Relaxed structures: WGeSi

Superlattices of WGeSi and MoGeSi were built with (001) interfaces. Each has n planes of W and then n of Mo, and n was varied. Indices refer to the conventional cell of the ordered crystal (Cmcm). On the tetragonal axes of the simpler crystal in which Si and Ge aren't told apart, (001) is of the type {110}. Each stands free: its atoms and lattice relaxed, so the two kinds of layer share one in-plane lattice. The two pure crystals are given unstrained, in the same structure.

MoWGe2Si2 (Amm2), 1 + 1 superlattice, relaxed in LDA (VASP):
{"group": "Amm2", "cell": {"a": 4.577, "b": 4.58, "c": 7.963}, "sites": [["Ge", "2a", 0, 0, 0.4142], ["Ge", "2b", 0.5, 0, 0.5862], ["Mo", "2a", 0, 0, 0.7542], ["Si", "2a", 0, 0, 0.0861], ["Si", "2b", 0.5, 0, 0.9135], ["W", "2b", 0.5, 0, 0.2458]]}

MoWGe2Si2 (C2/m), 2 + 2 superlattice, relaxed in LDA (VASP):
{"group": "C2/m", "cell": {"a": 7.961, "b": 4.58, "c": 9.158, "beta": 90.0}, "sites": [["Ge", "4i", 0.0857, 0.5, 0.8742], ["Ge", "4i", 0.0865, 0.5, 0.3758], ["Mo", "4i", 0.246, 0, 0.3753], ["Si", "4i", 0.0862, 0, 0.6248], ["Si", "4i", 0.0865, 0, 0.1252], ["W", "4i", 0.2458, 0, 0.8746]]}

MoGeSi (Cmcm), relaxed in LDA (VASP):
{"group": "Cmcm", "cell": {"a": 4.573, "b": 7.962, "c": 4.57}, "sites": [["Ge", "4c", 0, 0.4134, 0.75], ["Mo", "4c", 0, 0.2461, 0.25], ["Si", "4c", 0, 0.0864, 0.75]]}
